Relaxed structures: CuCr2Se4

In CuCr2Se4, one Cu atom in 4 was replaced by Al, Fe or In. All runs used one cell of 28 atoms, in which the atoms and the lattice relaxed.

CuCr2Se4 (I41/amd), spin-polarized, relaxed in PBE (VASP):
{"group": "I4_1/amd", "origin": 2, "cell": {"a": 7.359, "c": 10.405}, "sites": [["Cr", "8c", 0, 0, 0], ["Cu", "4b", 0, 0.25, 0.375], ["Se", "16h", 0, 0.0157, 0.7577]]}

Al substituting for Cu in CuCr2Se4 (I41/amd), 1 in 4, spin-polarized, relaxed in PBE (VASP):
{"group": "P-4m2", "cell": {"a": 7.406, "c": 10.464}, "sites": [["Al", "1a", 0, 0, 0], ["Cr", "4j", 0, 0.2493, 0.6207], ["Cr", "4k", 0.2575, 0.5, 0.8752], ["Cu", "1c", 0.5, 0.5, 0.5], ["Cu", "2g", 0, 0.5, 0.2512], ["Se", "4j", 0, 0.2344, 0.3835], ["Se", "4j", 0, 0.2675, 0.8662], ["Se", "4k", 0.233, 0.5, 0.6332], ["Se", "4k", 0.267, 0.5, 0.118]]}

Fe substituting for Cu in CuCr2Se4 (I41/amd), 1 in 4, spin-polarized, relaxed in PBE (VASP):
{"group": "P-4m2", "cell": {"a": 7.381, "c": 10.442}, "sites": [["Cr", "4j", 0, 0.2497, 0.6224], ["Cr", "4k", 0.2546, 0.5, 0.875], ["Cu", "1c", 0.5, 0.5, 0.5], ["Cu", "2g", 0, 0.5, 0.2508], ["Fe", "1a", 0, 0, 0], ["Se", "4j", 0, 0.2341, 0.3829], ["Se", "4j", 0, 0.2644, 0.8677], ["Se", "4k", 0.2336, 0.5, 0.6336], ["Se", "4k", 0.2655, 0.5, 0.1171]]}

In substituting for Cu in CuCr2Se4 (I41/amd), 1 in 4, spin-polarized, relaxed in PBE (VASP):
{"group": "P-4m2", "cell": {"a": 7.461, "c": 10.54}, "sites": [["Cr", "4j", 0, 0.2509, 0.6164], ["Cr", "4k", 0.2605, 0.5, 0.8724], ["Cu", "1c", 0.5, 0.5, 0.5], ["Cu", "2g", 0, 0.5, 0.2499], ["In", "1a", 0, 0, 0], ["Se", "4j", 0, 0.2324, 0.3811], ["Se", "4j", 0, 0.2819, 0.8561], ["Se", "4k", 0.2334, 0.5, 0.6301], ["Se", "4k", 0.2658, 0.5, 0.1157]]}
